Relaxed structures: Sn2S3Se

In a sheet of Sn2S3Se, every Sn atom was replaced by Ge, Zr or Hf. Each began in the structure of Sn2S3Se, and the atoms and the in-plane lattice relaxed within its symmetry.

A sheet of Sn2S3Se, relaxed in HSE06 (VASP):
12
Lattice="3.6996 0 0 0 12.7919 0 0 0 16.2307" pbc="T T F"
Se 0 2.118 6.461
S 1.85 5.381 6.649
S 0 8.542 6.726
S 1.85 11.668 6.716
Sn 1.85 3.226 8.047
Sn 0 0 8.115
Sn 0 6.396 8.115
Sn 1.85 9.566 8.184
S 1.85 1.124 9.515
S 0 4.25 9.505
S 1.85 7.411 9.582
Se 0 10.674 9.77

A sheet of Sn2S3Se, relaxed in PBEsol (VASP):
12
Lattice="3.6866 0 0 0 12.7447 0 0 0 16.2307" pbc="T T F"
Se 0 2.111 6.44
S 1.843 5.36 6.626
S 0 8.511 6.697
S 1.843 11.626 6.688
Sn 0 0 8.115
Sn 1.843 3.213 8.052
Sn 0 6.372 8.115
Sn 1.843 9.531 8.178
S 1.843 1.118 9.542
S 0 4.234 9.534
S 1.843 7.385 9.604
Se 0 10.634 9.791

A sheet of Sn2S3Se, relaxed in r2SCAN (VASP):
12
Lattice="3.7137 0 0 0 12.8374 0 0 0 16.2307" pbc="T T F"
Se 0 2.126 6.448
S 1.857 5.401 6.636
S 0 8.573 6.715
S 1.857 11.709 6.704
Sn 1.857 3.238 8.046
Sn 0 0 8.115
Sn 0 6.419 8.115
Sn 1.857 9.6 8.185
S 1.857 1.128 9.527
S 0 4.265 9.516
S 1.857 7.437 9.594
Se 0 10.712 9.782

A sheet of Ge2S3Se, relaxed in HSE06 (VASP):
12
Lattice="3.4535 0 0 0 11.9277 0 0 0 16.1783" pbc="T T F"
Se 0 1.982 6.528
S 1.727 5.016 6.707
S 0 7.956 6.776
S 1.727 10.872 6.772
Ge 1.727 3.015 8.03
Ge 0 0 8.089
Ge 0 5.964 8.089
Ge 1.727 8.912 8.148
S 1.727 1.055 9.407
S 0 3.971 9.402
S 1.727 6.912 9.471
Se 0 9.945 9.65

A sheet of Ge2S3Se, relaxed in PBEsol (VASP):
12
Lattice="3.4438 0 0 0 11.8882 0 0 0 16.1783" pbc="T T F"
Se 0 1.979 6.509
S 1.722 4.996 6.687
S 0 7.93 6.746
S 1.722 10.838 6.744
Ge 1.722 3.005 8.04
Ge 0 0 8.089
Ge 0 5.944 8.089
Ge 1.722 8.883 8.139
S 1.722 1.05 9.434
S 0 3.958 9.432
S 1.722 6.892 9.492
Se 0 9.909 9.669

A sheet of Zr2S3Se, relaxed in HSE06 (VASP):
12
Lattice="3.7027 0 0 0 12.8204 0 0 0 16.423" pbc="T T F"
Se 0 2.122 6.56
S 1.851 5.381 6.768
S 0 8.567 6.829
S 1.851 11.71 6.827
Zr 0 0 8.212
Zr 1.851 3.23 8.169
Zr 0 6.41 8.212
Zr 1.851 9.59 8.254
S 1.851 1.111 9.596
S 0 4.254 9.594
S 1.851 7.44 9.655
Se 0 10.698 9.863

A sheet of Zr2S3Se, relaxed in PBEsol (VASP):
12
Lattice="3.6619 0 0 0 12.662 0 0 0 16.423" pbc="T T F"
Se 0 2.097 6.549
S 1.831 5.31 6.756
S 0 8.46 6.808
S 1.831 11.571 6.807
Zr 0 0 8.212
Zr 1.831 3.189 8.18
Zr 0 6.331 8.212
Zr 1.831 9.473 8.243
S 1.831 1.091 9.616
S 0 4.202 9.615
S 1.831 7.352 9.667
Se 0 10.565 9.874

A sheet of Zr2S3Se, relaxed in r2SCAN (VASP):
12
Lattice="3.7219 0 0 0 12.8769 0 0 0 16.423" pbc="T T F"
Se 0 2.132 6.558
S 1.861 5.405 6.766
S 0 8.604 6.828
S 1.861 11.761 6.827
Zr 0 0 8.212
Zr 1.861 3.245 8.169
Zr 0 6.438 8.212
Zr 1.861 9.631 8.254
S 1.861 1.116 9.596
S 0 4.272 9.595
S 1.861 7.472 9.657
Se 0 10.745 9.865

A sheet of Hf2S3Se, relaxed in HSE06 (VASP):
12
Lattice="3.6602 0 0 0 12.6694 0 0 0 16.4101" pbc="T T F"
Se 0 2.096 6.557
S 1.83 5.321 6.764
S 0 8.467 6.831
S 1.83 11.569 6.828
Hf 0 0 8.205
Hf 1.83 3.193 8.156
Hf 0 6.335 8.205
Hf 1.83 9.476 8.255
S 1.83 1.101 9.582
S 0 4.202 9.58
S 1.83 7.349 9.646
Se 0 10.573 9.853

A sheet of Hf2S3Se, relaxed in PBEsol (VASP):
12
Lattice="3.6225 0 0 0 12.5229 0 0 0 16.4101" pbc="T T F"
Se 0 2.072 6.545
S 1.811 5.257 6.752
S 0 8.37 6.813
S 1.811 11.439 6.81
Hf 0 0 8.205
Hf 1.811 3.155 8.163
Hf 0 6.261 8.205
Hf 1.811 9.368 8.247
S 1.811 1.084 9.6
S 0 4.153 9.597
S 1.811 7.266 9.658
Se 0 10.451 9.865

A sheet of Hf2S3Se, relaxed in r2SCAN (VASP):
12
Lattice="3.672 0 0 0 12.7018 0 0 0 16.4101" pbc="T T F"
Se 0 2.102 6.558
S 1.836 5.335 6.765
S 0 8.489 6.833
S 1.836 11.598 6.831
Hf 0 0 8.205
Hf 1.836 3.202 8.155
Hf 0 6.351 8.205
Hf 1.836 9.5 8.255
S 1.836 1.104 9.58
S 0 4.213 9.577
S 1.836 7.367 9.645
Se 0 10.6 9.852

A sheet of Ge2S3Se, held on the lattice of Sn2S3Se, relaxed in HSE06 (VASP):
12
Lattice="3.6996 0 0 0 12.7921 0 0 0 16.2307" pbc="T T F"
Se 0 2.135 6.631
S 1.85 5.371 6.807
S 0 8.521 6.868
S 1.85 11.668 6.865
Ge 0 0 8.115
Ge 1.85 3.241 8.06
Ge 0 6.396 8.115
Ge 1.85 9.551 8.17
S 1.85 1.124 9.366
S 0 4.271 9.362
S 1.85 7.421 9.424
Se 0 10.657 9.6

A sheet of Ge2S3Se, held on the lattice of Sn2S3Se, relaxed in PBEsol (VASP):
12
Lattice="3.6866 0 0 0 12.7448 0 0 0 16.2307" pbc="T T F"
Se 0 2.129 6.61
S 1.843 5.35 6.786
S 0 8.49 6.839
S 1.843 11.627 6.837
Ge 0 0 8.115
Ge 1.843 3.228 8.068
Ge 0 6.372 8.115
Ge 1.843 9.517 8.162
S 1.843 1.118 9.393
S 0 4.255 9.392
S 1.843 7.395 9.445
Se 0 10.616 9.621

A sheet of Ge2S3Se, held on the lattice of Sn2S3Se, relaxed in r2SCAN (VASP):
12
Lattice="3.7138 0 0 0 12.8378 0 0 0 16.2307" pbc="T T F"
Se 0 2.145 6.613
S 1.857 5.392 6.788
S 1.857 11.709 6.846
S 0 8.551 6.851
Ge 0 0 8.115
Ge 1.857 3.254 8.059
Ge 0 6.419 8.115
Ge 1.857 9.584 8.172
S 1.857 1.129 9.384
S 0 4.287 9.38
S 1.857 7.446 9.443
Se 0 10.693 9.618
